ZrNbRe2 (C2/m)

ZrNbRe2 was derived from TiNbW2 (C2/m; itself made from W by substitution) by replacing W by Re, then replacing Ti by Ta, then replacing Ta by Zr.

The geometry is from r2SCAN (VASP, 450 eV cutoff) under symmetry constraints. Values from PBEsol (VASP) follow a separate relaxation.

Computing times, on virtual CPUs of a shared server
Method | k-points | One run
r2SCAN (VASP) | 8×8×14 | not given
r2SCAN (GPAW) | 8×8×14 | 5.4 min on 8 CPUs
PBEsol (VASP) | 8×8×14 | not given
One run is the wall time to compute the 4-atom cell from scratch, at fixed geometry with those k-points, plus any analysis of its bands, orbitals and charges, which differs between methods.

The density of states is a broadened average over interpolated bands, and can be 20% or more from the value at the Fermi level itself. The Fermi velocity is from interpolated bands, which at times puts it 10 to 20% too low.

Property | Method and value
Formation energy (eV/atom) | r2SCAN gives −0.140, PBEsol gives −0.109
Volume per atom (Å³) | r2SCAN gives 16.77, PBEsol gives 16.42
Density of states at E_F (states/eV per atom) | r2SCAN gives 0.52, PBEsol gives 0.55
Mean Fermi velocity (10⁵ m/s) | r2SCAN gives 6.3, PBEsol gives 6.1

It has no band gap in r2SCAN, and the states at the Fermi level are mainly Re d and Nb d. The machine-learned potential SevenNet-0 has no result, as it relaxes the crystal to another structure.

The crystal is monoclinic, C2/m (No. 12), with a = 5.622 Å, b = 8.998 Å, c = 2.828 Å, β = 110.3°. Its sites are Zr 2a (0, 0, 0); Nb 2b (0, 1/2, 0); Re 4f (1/4, 1/4, 1/2).